Relaxed structures: MgPd6Ag5

Films of MgPd6Ag5 with (010) faces were cut to different thicknesses. Each has the bulk's composition, and bare surfaces. Indices refer to the conventional cell of the ordered crystal (Cmmm). On the tetragonal axes of the simpler crystal in which Mg and Ag aren't told apart, (010) is of the type {110}. The in-plane lattice was held at the bulk's, and all atoms relaxed.

MgPd6Ag5 (Cmmm), relaxed in PBEsol:
{"group": "Cmmm", "cell": {"a": 3.997, "b": 12.01, "c": 7.747}, "sites": [["Ag", "2d", 0, 0, 0.5], ["Ag", "4i", 0, 0.3324, 0], ["Ag", "4j", 0, 0.334, 0.5], ["Mg", "2a", 0, 0, 0], ["Pd", "4l", 0, 0.5, 0.2453], ["Pd", "8n", 0, 0.1659, 0.2483]]}

MgPd6Ag5 (Cmmm), relaxed in r2SCAN+D3(BJ)-ATM:
{"group": "Cmmm", "cell": {"a": 4.036, "b": 12.156, "c": 7.711}, "sites": [["Ag", "2d", 0, 0, 0.5], ["Ag", "4i", 0, 0.3322, 0], ["Ag", "4j", 0, 0.3341, 0.5], ["Mg", "2a", 0, 0, 0], ["Pd", "4l", 0, 0.5, 0.2432], ["Pd", "8n", 0, 0.1653, 0.2476]]}

The (010) surface of MgPd6Ag5 (Cmmm), 6.0 Å film, relaxed in r2SCAN:
12
Lattice="7.7286 0 0 0 4.0536 0 0 0 17.0256" pbc="T T F"
Ag 0 0 6.39
Ag 3.864 0 6.491
Pd 1.871 2.027 6.591
Pd 5.858 2.027 6.591
Pd 1.872 0 8.513
Pd 5.857 0 8.513
Mg 0 2.027 8.513
Ag 3.864 2.027 8.513
Pd 1.871 2.027 10.435
Pd 5.858 2.027 10.435
Ag 3.864 0 10.535
Ag 0 0 10.635

The (010) surface of MgPd6Ag5 (Cmmm), 6.0 Å film, relaxed in PBEsol:
12
Lattice="7.7467 0 0 0 3.9968 0 0 0 17.0256" pbc="T T F"
Ag 0 0 6.438
Ag 3.873 0 6.511
Pd 1.886 1.998 6.618
Pd 5.861 1.998 6.618
Pd 1.902 0 8.513
Pd 5.845 0 8.513
Mg 0 1.998 8.513
Ag 3.873 1.998 8.513
Pd 1.886 1.998 10.407
Pd 5.861 1.998 10.407
Ag 3.873 0 10.515
Ag 0 0 10.587

The (010) surface of MgPd6Ag5 (Cmmm), 12.0 Å film, relaxed in r2SCAN:
24
Lattice="7.7286 0 0 0 4.0536 0 0 0 23.0294" pbc="T T F"
Ag 0 0 6.352
Ag 3.864 0 6.45
Pd 1.878 2.027 6.545
Pd 5.851 2.027 6.545
Pd 1.875 0 8.465
Pd 5.853 0 8.465
Mg 0 2.027 8.463
Ag 3.864 2.027 8.47
Ag 0 0 10.512
Ag 3.864 0 10.489
Pd 1.914 2.027 10.492
Pd 5.815 2.027 10.492
Pd 1.914 0 12.537
Pd 5.815 0 12.537
Ag 0 2.027 12.517
Ag 3.864 2.027 12.541
Mg 0 0 14.566
Ag 3.864 0 14.559
Pd 1.875 2.027 14.565
Pd 5.853 2.027 14.565
Pd 1.878 0 16.484
Pd 5.851 0 16.484
Ag 3.864 2.027 16.579
Ag 0 2.027 16.678

The (010) surface of MgPd6Ag5 (Cmmm), 12.0 Å film, relaxed in PBEsol:
24
Lattice="7.7467 0 0 0 3.9968 0 0 0 23.0294" pbc="T T F"
Ag 0 0 6.447
Ag 3.873 0 6.524
Pd 1.894 1.998 6.622
Pd 5.852 1.998 6.622
Pd 1.899 0 8.517
Pd 5.847 0 8.517
Mg 0 1.998 8.51
Ag 3.873 1.998 8.522
Ag 0 0 10.525
Ag 3.873 0 10.51
Pd 1.922 1.998 10.515
Pd 5.825 1.998 10.515
Pd 1.922 0 12.514
Pd 5.825 0 12.514
Ag 0 1.998 12.505
Ag 3.873 1.998 12.52
Mg 0 0 14.519
Ag 3.873 0 14.508
Pd 1.899 1.998 14.512
Pd 5.847 1.998 14.512
Pd 1.894 0 16.408
Pd 5.852 0 16.408
Ag 3.873 1.998 16.506
Ag 0 1.998 16.583

The (010) surface of MgPd6Ag5 (Cmmm), 18.0 Å film, relaxed in r2SCAN:
36
Lattice="7.7286 0 0 0 4.0536 0 0 0 29.0332" pbc="T T F"
Ag 0 0 6.294
Ag 3.864 0 6.391
Pd 1.879 2.027 6.486
Pd 5.85 2.027 6.486
Pd 1.875 0 8.41
Pd 5.854 0 8.41
Mg 0 2.027 8.406
Ag 3.864 2.027 8.415
Ag 3.864 0 10.437
Pd 1.911 2.027 10.436
Pd 5.817 2.027 10.436
Ag 0 0 10.461
Pd 1.915 0 12.495
Pd 5.813 0 12.495
Ag 0 2.027 12.47
Ag 3.864 2.027 12.493
Mg 0 0 14.517
Ag 3.864 0 14.517
Pd 1.881 2.027 14.517
Pd 5.848 2.027 14.517
Pd 1.915 0 16.538
Pd 5.813 0 16.538
Ag 3.864 2.027 16.54
Ag 0 2.027 16.564
Ag 0 0 18.572
Ag 3.864 0 18.597
Pd 1.911 2.027 18.597
Pd 5.817 2.027 18.597
Pd 1.875 0 20.623
Pd 5.854 0 20.623
Mg 0 2.027 20.627
Ag 3.864 2.027 20.618
Pd 1.879 2.027 22.548
Pd 5.85 2.027 22.548
Ag 3.864 0 22.642
Ag 0 0 22.739

The (010) surface of MgPd6Ag5 (Cmmm), 18.0 Å film, relaxed in PBEsol:
36
Lattice="7.7467 0 0 0 3.9968 0 0 0 29.0332" pbc="T T F"
Ag 0 0 6.438
Ag 3.873 0 6.515
Pd 1.894 1.998 6.613
Pd 5.852 1.998 6.613
Pd 1.9 0 8.511
Pd 5.847 0 8.511
Mg 0 1.998 8.503
Ag 3.873 1.998 8.515
Ag 0 0 10.522
Ag 3.873 0 10.507
Pd 1.92 1.998 10.507
Pd 5.827 1.998 10.507
Pd 1.924 0 12.519
Pd 5.822 0 12.519
Ag 0 1.998 12.505
Ag 3.873 1.998 12.523
Mg 0 0 14.517
Ag 3.873 0 14.517
Pd 1.901 1.998 14.517
Pd 5.846 1.998 14.517
Pd 1.924 0 16.514
Pd 5.822 0 16.514
Ag 0 1.998 16.528
Ag 3.873 1.998 16.51
Ag 0 0 18.511
Ag 3.873 0 18.526
Pd 1.92 1.998 18.526
Pd 5.827 1.998 18.526
Pd 1.9 0 20.523
Pd 5.847 0 20.523
Mg 0 1.998 20.53
Ag 3.873 1.998 20.518
Pd 1.894 1.998 22.42
Pd 5.852 1.998 22.42
Ag 3.873 0 22.518
Ag 0 0 22.595

The (010) surface of MgPd6Ag5 (Cmmm), 18.0 Å film, relaxed in r2SCAN+D3(BJ)-ATM:
36
Lattice="7.7101 0 0 0 4.0366 0 0 0 29.0332" pbc="T T F"
Ag 0 0 6.322
Ag 3.855 0 6.419
Pd 1.876 2.018 6.512
Pd 5.834 2.018 6.512
Pd 1.87 0 8.435
Pd 5.84 0 8.435
Mg 0 2.018 8.43
Ag 3.855 2.018 8.441
Ag 0 0 10.477
Ag 3.855 0 10.454
Pd 1.906 2.018 10.454
Pd 5.804 2.018 10.454
Pd 1.91 0 12.504
Pd 5.8 0 12.504
Ag 0 2.018 12.479
Ag 3.855 2.018 12.501
Mg 0 0 14.517
Ag 3.855 0 14.517
Pd 1.877 2.018 14.517
Pd 5.833 2.018 14.517
Pd 1.91 0 16.529
Pd 5.8 0 16.529
Ag 3.855 2.018 16.532
Ag 0 2.018 16.554
Ag 0 0 18.556
Ag 3.855 0 18.579
Pd 1.906 2.018 18.58
Pd 5.804 2.018 18.58
Pd 1.87 0 20.598
Pd 5.84 0 20.598
Mg 0 2.018 20.603
Ag 3.855 2.018 20.592
Pd 1.876 2.018 22.522
Pd 5.834 2.018 22.522
Ag 3.855 0 22.615
Ag 0 0 22.711
